Relaxed structures: Ga3AsBi2

One point defect at a time was put into Ga3AsBi2: Ga vacancy (next to 2 As and 2 Bi); Bi-on-Ga antisite (next to 2 As and 2 Bi); Ga-on-As antisite. The perfect cell has 30 atoms. Its lattice was held, and the atoms relaxed.

Ga3AsBi2 (Cm), relaxed in PBEsol (GPAW):
{"group": "Cm", "cell": {"a": 7.482, "b": 12.965, "c": 4.314, "beta": 125.21}, "sites": [["As", "2a", 0.2531, 0, 0.2531], ["Bi", "4b", 0.2476, 0.3342, 0.2477], ["Ga", "2a", 0.472, 0, 0.972], ["Ga", "4b", 0.0149, 0.154, 0.0148]]}

A neutral Ga vacancy (next to 2 As and 2 Bi) in Ga3AsBi2 (Cm), 30-atom cell, relaxed in PBEsol (GPAW):
29
Lattice="-6.471 6.4823 -3.0568 -6.471 -6.4823 -3.0568 -8.6281 0 6.1137" pbc="T T T"
Bi -10.767 -2.158 -4.577
Bi -10.767 2.158 -4.577
Ga -15.081 0 -2.922
Ga -10.788 0 -2.863
Ga -6.517 0 -2.801
As -4.254 0 -1.759
Bi -8.645 -4.324 -1.57
Bi -8.645 4.324 -1.57
As -17.199 0 -1.536
As -12.942 0 -1.533
As -8.665 0 -1.482
Ga -17.24 -2.108 -0.162
Ga -4.371 -1.906 -0.193
Ga -4.371 1.906 -0.193
Ga -17.24 2.108 -0.162
Ga -12.816 -2.006 -0.05
Ga -8.765 -2.032 -0.022
Ga -12.816 2.006 -0.05
Ga -8.765 2.032 -0.022
Bi -15.079 -2.133 1.537
Bi -15.079 2.133 1.537
Bi -6.474 -2.136 1.552
Bi -6.474 2.136 1.552
Bi -10.789 -1.765 1.824
Bi -10.789 1.765 1.824
Ga -15.073 -4.54 2.874
Ga -15.073 4.54 2.874
Ga -6.446 0 3.309
As -8.683 0 4.397

A neutral Bi-on-Ga antisite (next to 2 As and 2 Bi) in Ga3AsBi2 (Cm), 30-atom cell, relaxed in PBEsol (GPAW):
30
Lattice="-6.471 6.4823 -3.0568 -6.471 -6.4823 -3.0568 -8.6281 0 6.1137" pbc="T T T"
Bi -10.757 -2.184 -4.538
Bi -10.757 2.184 -4.538
Ga -15.037 0 -2.896
Ga -10.843 0 -2.914
Ga -6.702 0 -2.883
Bi -8.605 -4.39 -1.585
As -12.944 0 -1.556
Bi -8.605 4.39 -1.585
As -17.124 0 -1.526
As -8.77 0 -1.539
As -4.706 0 -1.447
Ga -8.578 -2.037 -0.17
Ga -8.578 2.037 -0.17
Ga -17.249 -1.996 -0.074
Ga -13.017 -1.97 -0.088
Ga -17.249 1.996 -0.074
Ga -13.017 1.97 -0.088
Ga -4.387 -1.989 -0.047
Ga -4.387 1.989 -0.047
Bi -10.777 -2.277 1.382
Bi -10.777 2.277 1.382
Bi -15.122 -2.152 1.577
Bi -6.511 -2.175 1.579
Bi -15.122 2.152 1.577
Bi -6.511 2.175 1.579
Ga -15.011 -4.498 2.975
Ga -15.011 4.498 2.975
Ga -6.243 0 3.204
Bi -10.776 0 3.366
As -8.226 0 4.638

A neutral Ga-on-As antisite in Ga3AsBi2 (Cm), 30-atom cell, relaxed in PBEsol (GPAW):
30
Lattice="-6.471 6.4823 -3.0568 -6.471 -6.4823 -3.0568 -8.6281 0 6.1137" pbc="T T T"
Bi -10.787 -2.157 -4.595
Bi -10.787 2.157 -4.595
Ga -15.046 0 -2.906
Ga -10.78 0 -2.918
Ga -6.517 0 -2.857
As -17.191 0 -1.582
As -12.91 0 -1.554
Bi -8.6 -4.311 -1.508
As -8.657 0 -1.537
As -4.371 0 -1.536
Bi -8.6 4.311 -1.508
Ga -17.251 -1.998 -0.122
Ga -12.948 -2.018 -0.124
Ga -8.656 -1.987 -0.054
Ga -4.3 -2.005 -0.079
Ga -17.251 1.998 -0.122
Ga -12.948 2.018 -0.124
Ga -8.656 1.987 -0.054
Ga -4.3 2.005 -0.079
Bi -15.096 -2.123 1.534
Bi -6.461 -2.11 1.543
Bi -15.096 2.123 1.534
Bi -6.461 2.11 1.543
Bi -10.82 -2.113 1.57
Bi -10.82 2.113 1.57
Ga -15.103 -4.48 2.92
Ga -15.103 4.48 2.92
Ga -10.811 0 3.343
Ga -6.452 0 3.323
Ga -8.617 0 4.524
